Relaxed structures: K2SrZn2S4

One point defect at a time was put into K2SrZn2S4: K vacancy; Sr-on-K antisite; Sr interstitial. The perfect cell has 27 atoms. Its lattice was held, and the atoms relaxed.

K2SrZn2S4 (C2/m), relaxed in r2SCAN:
{"group": "C2/m", "cell": {"a": 15.73, "b": 4.026, "c": 7.952, "beta": 113.76}, "sites": [["K", "4i", 0.1212, 0, 0.5568], ["S", "4i", 0.0241, 0.5, 0.7555], ["S", "4i", 0.2131, 0, 0.1603], ["Sr", "2a", 0, 0, 0], ["Zn", "4i", 0.1723, 0.5, 0.9706]]}

K2SrZn2S4 (C2/m), relaxed in r2SCAN+rVV10:
{"group": "C2/m", "cell": {"a": 15.563, "b": 4.002, "c": 7.766, "beta": 112.39}, "sites": [["K", "4i", 0.1229, 0, 0.5495], ["S", "4i", 0.0266, 0.5, 0.7534], ["S", "4i", 0.2119, 0, 0.1663], ["Sr", "2a", 0, 0, 0], ["Zn", "4i", 0.1729, 0.5, 0.9729]]}

A neutral K vacancy in K2SrZn2S4 (C2/m), 27-atom cell, spin-polarized, relaxed in r2SCAN:
26
Lattice="-3.196 4.0263 7.2813 -4.6688 2.0131 -7.2727 -7.8648 -6.0394 0.0086" pbc="T T T"
Zn -7.474 -0.017 -7.078
Sr -4.646 2.023 -7.07
S -5.865 -0.096 -5.485
K -8.126 -2.041 -4.015
K -7.715 2.016 -4.011
S -6.736 -0.043 -1.766
S -6.797 4.112 -1.719
S -10.676 -1.985 -1.181
S -10.693 2.005 -1.185
S -2.79 -0.022 -1.127
Zn -12.902 -2.037 -0.283
Zn -5.023 0.028 -0.271
Sr -7.861 -2.011 0.028
Sr -7.864 2.002 -0.017
Zn -2.821 2.039 0.149
Zn -10.649 -0.014 0.199
S -5.028 -2.014 1.139
S -12.842 -0.007 1.132
S -5.042 2.02 1.115
S -9.101 -3.941 1.789
S -9.026 0.012 1.805
K -11.361 -1.991 3.31
K -7.728 -2.122 4.055
K -7.688 2.124 4.052
S -9.934 -0.034 5.547
Zn -8.231 -0.004 7.06

A neutral K vacancy in K2SrZn2S4 (C2/m), 27-atom cell, spin-polarized, relaxed in PBEsol:
26
Lattice="-3.1218 3.9823 7.1887 -4.6517 1.9912 -7.2202 -7.7735 -5.9735 -0.0315" pbc="T T T"
Zn -7.418 -0.018 -7.049
Sr -4.632 2.001 -7.021
S -5.832 -0.096 -5.44
K -8.058 -2.019 -4.016
K -7.666 1.994 -4.002
S -6.663 -0.041 -1.796
S -6.724 4.069 -1.747
S -10.54 -1.963 -1.243
S -10.553 1.983 -1.247
S -2.747 -0.022 -1.149
Zn -12.755 -2.012 -0.338
Zn -4.969 0.024 -0.286
Sr -7.77 1.981 -0.053
Sr -7.77 -1.99 -0.013
Zn -10.517 -0.013 0.135
Zn -2.785 2.017 0.127
S -4.981 -1.991 1.116
S -12.7 -0.008 1.07
S -4.994 1.998 1.095
S -8.995 -3.897 1.739
S -8.916 0.01 1.756
K -11.214 -1.968 3.216
K -7.61 -2.104 3.973
K -7.573 2.103 3.971
S -9.784 -0.035 5.424
Zn -8.099 -0.004 6.947

A neutral K vacancy in K2SrZn2S4 (C2/m), 27-atom cell, spin-polarized, relaxed in r2SCAN+rVV10:
26
Lattice="-3.0559 4.0024 7.1392 -4.725 2.0012 -7.2452 -7.7809 -6.0035 -0.106" pbc="T T T"
Zn -7.493 -0.015 -7.106
Sr -4.697 2.012 -7.029
S -5.931 -0.09 -5.469
K -8.138 -2.039 -4.04
K -7.83 2.008 -4.039
S -6.647 -0.034 -1.868
S -6.708 4.086 -1.815
S -10.537 -1.979 -1.364
S -10.547 1.996 -1.37
S -2.737 -0.02 -1.191
Zn -12.76 -2.022 -0.46
Zn -4.969 0.029 -0.337
Sr -7.773 -2.003 -0.092
Sr -7.774 1.994 -0.125
Zn -10.522 -0.015 0.024
Zn -2.784 2.026 0.098
S -12.707 -0.009 0.961
S -4.992 -2 1.083
S -5.004 2.007 1.065
S -9.024 -3.918 1.661
S -8.935 0.008 1.665
K -11.225 -1.969 3.146
K -7.532 -2.108 3.841
K -7.498 2.101 3.839
S -9.698 -0.037 5.31
Zn -8.029 -0.007 6.854

A neutral Sr-on-K antisite in K2SrZn2S4 (C2/m), 27-atom cell, relaxed in r2SCAN:
27
Lattice="-3.196 4.0263 7.2813 -4.6688 2.0131 -7.2727 -7.8648 -6.0394 0.0086" pbc="T T T"
S -5.795 0.087 -5.436
K -8.001 -2.036 -4.063
K -8.356 2.005 -3.943
Sr -4.794 2.015 -3.2
S -6.643 0.068 -1.781
S -6.619 3.957 -1.797
S -10.692 -2.11 -1.226
S -2.837 0.062 -1.238
S -10.647 2.045 -1.155
Zn -12.87 -2.007 -0.14
Zn -5.025 0.003 -0.148
Sr -7.849 -2.023 -0.013
Zn -10.672 -0.017 0.143
Sr -7.858 2.029 0.077
Zn -2.785 -1.961 0.199
Zn -2.781 1.981 0.222
S -5.03 -2.013 1.18
S -12.918 -0.005 1.193
S -5.023 2.017 1.221
S -8.969 -4.086 1.822
S -9.036 -0.027 1.753
K -11.188 -1.996 3.222
K -7.684 -1.967 4.035
K -7.7 1.97 4.067
S -9.856 0.009 5.493
Zn -8.218 -0.009 7.085
Sr -11.032 -2.018 7.214

A neutral Sr-on-K antisite in K2SrZn2S4 (C2/m), 27-atom cell, relaxed in PBEsol:
27
Lattice="-3.1218 3.9823 7.1887 -4.6517 1.9912 -7.2202 -7.7735 -5.9735 -0.0315" pbc="T T T"
S -5.767 0.086 -5.398
K -7.937 -2.014 -4.057
K -8.257 1.985 -3.962
Sr -4.739 1.992 -3.195
S -6.565 0.067 -1.81
S -6.541 3.913 -1.826
S -10.556 -2.084 -1.282
S -2.79 0.057 -1.257
S -10.515 2.026 -1.212
Zn -12.723 -1.986 -0.198
Zn -4.967 0.005 -0.167
Zn -12.743 1.981 -0.242
Sr -7.758 -2 -0.053
Sr -7.768 2.007 0.03
Zn -10.556 -0.018 0.088
Zn -2.759 -1.939 0.182
Zn -2.748 1.959 0.204
S -12.79 -0.004 1.143
S -4.988 -1.993 1.162
S -4.977 1.996 1.201
S -8.935 -0.026 1.7
S -8.86 -4.043 1.771
K -11.049 -1.976 3.135
K -7.564 -1.945 3.949
K -7.58 1.95 3.979
S -9.706 0.009 5.371
Sr -10.866 -1.997 7.082

A neutral Sr-on-K antisite in K2SrZn2S4 (C2/m), 27-atom cell, relaxed in r2SCAN+rVV10:
27
Lattice="-3.0559 4.0024 7.1392 -4.725 2.0012 -7.2452 -7.7809 -6.0035 -0.106" pbc="T T T"
S -5.857 0.082 -5.448
K -8.012 -2.018 -4.075
K -8.267 1.998 -4.014
Sr -4.696 2.003 -3.287
S -6.55 0.063 -1.87
S -6.519 3.937 -1.882
S -10.563 -2.091 -1.402
S -2.792 0.06 -1.308
S -10.535 2.027 -1.321
Zn -12.74 -1.987 -0.295
Zn -12.767 1.986 -0.336
Zn -4.977 0.003 -0.203
Sr -7.769 -2.007 -0.131
Sr -7.781 2.014 -0.054
Zn -10.584 -0.018 -0.01
Zn -2.766 -1.956 0.142
Zn -2.757 1.974 0.16
S -5 -2 1.141
S -12.842 -0.002 1.075
S -4.99 2.004 1.174
S -8.97 -0.025 1.612
S -8.892 -4.061 1.67
K -11.06 -1.992 3.063
K -7.496 -1.95 3.823
K -7.511 1.953 3.851
S -9.624 0.009 5.265
Sr -10.821 -2.009 6.938

A neutral Sr interstitial in K2SrZn2S4 (C2/m), 27-atom cell, relaxed in r2SCAN:
28
Lattice="-3.196 4.0263 7.2813 -4.6688 2.0131 -7.2727 -7.8648 -6.0394 0.0086" pbc="T T T"
S -5.704 0.006 -5.578
K -7.813 -1.952 -4.125
K -7.411 1.982 -3.973
K -12.371 -0.188 -3.076
Sr -4.106 1.883 -2.659
S -6.257 0.073 -1.682
S -6.342 3.953 -1.709
S -10.436 1.812 -1.235
S -10.561 -2.07 -1.027
Zn -4.287 -0.006 -0.25
Zn -12.701 2.017 -0.26
Sr -7.686 -2.049 -0.036
Zn -10.38 3.923 -0.041
Zn -12.78 -1.877 0.08
Sr -7.554 2.036 0.068
Zn -10.466 -0.028 0.257
Zn -3.152 1.894 0.675
S -4.735 -2.05 1.047
S -12.692 0.21 1.23
S -8.909 -4.017 1.807
S -8.748 -0.028 1.793
S -5.239 2.769 1.841
K -5.804 0.087 2.865
K -10.963 -1.919 3.378
K -7.816 2.134 4.015
S -9.701 0.014 5.472
S -5.529 3.438 5.48
Sr -11.001 -1.981 7.226

A neutral Sr interstitial in K2SrZn2S4 (C2/m), 27-atom cell, relaxed in PBEsol:
28
Lattice="-3.1218 3.9823 7.1887 -4.6517 1.9912 -7.2202 -7.7735 -5.9735 -0.0315" pbc="T T T"
S -5.672 0.007 -5.532
K -7.757 -1.935 -4.129
K -7.342 1.969 -3.953
K -12.221 -0.203 -3.109
Sr -4.058 1.852 -2.645
S -6.194 0.072 -1.699
S -6.269 3.903 -1.739
S -10.298 1.793 -1.292
S -10.427 -2.067 -1.073
Zn -4.252 -0.009 -0.261
Zn -12.55 1.991 -0.335
Sr -7.591 -2.027 -0.076
Zn -10.262 3.88 -0.086
Zn -12.631 -1.861 0.008
Sr -7.466 2.015 0.038
Zn -10.343 -0.031 0.2
Zn -3.114 1.898 0.64
S -4.692 -2.033 1.022
S -12.558 0.208 1.163
S -8.803 -3.968 1.743
S -8.645 -0.03 1.744
S -5.198 2.76 1.826
K -5.728 0.09 2.784
K -10.814 -1.902 3.279
K -7.7 2.122 3.94
S -9.555 0.01 5.344
S -5.428 3.411 5.39
Sr -10.834 -1.961 7.094

A neutral Sr interstitial in K2SrZn2S4 (C2/m), 27-atom cell, relaxed in r2SCAN+rVV10:
28
Lattice="-3.0559 4.0024 7.1392 -4.725 2.0012 -7.2452 -7.7809 -6.0035 -0.106" pbc="T T T"
S -5.762 0.023 -5.541
K -7.847 -1.942 -4.118
K -7.473 1.988 -3.935
K -12.198 -0.207 -3.272
Sr -4.066 1.848 -2.838
S -6.2 0.078 -1.753
S -6.261 3.936 -1.799
S -10.289 1.799 -1.388
S -10.424 -2.074 -1.22
Zn -12.561 1.994 -0.429
Zn -4.248 0.003 -0.324
Zn -10.278 3.896 -0.161
Sr -7.596 -2.043 -0.149
Zn -12.627 -1.859 -0.127
Sr -7.462 2.038 -0.021
Zn -10.346 -0.039 0.088
Zn -3.131 1.88 0.632
S -4.709 -2.054 0.998
S -12.581 0.21 1.072
S -8.812 -4.002 1.668
S -8.665 -0.028 1.654
S -5.188 2.81 1.781
K -5.729 0.117 2.717
K -10.769 -1.912 3.178
K -7.669 2.124 3.839
S -9.463 -0.001 5.239
S -5.371 3.399 5.317
Sr -10.784 -1.973 6.958
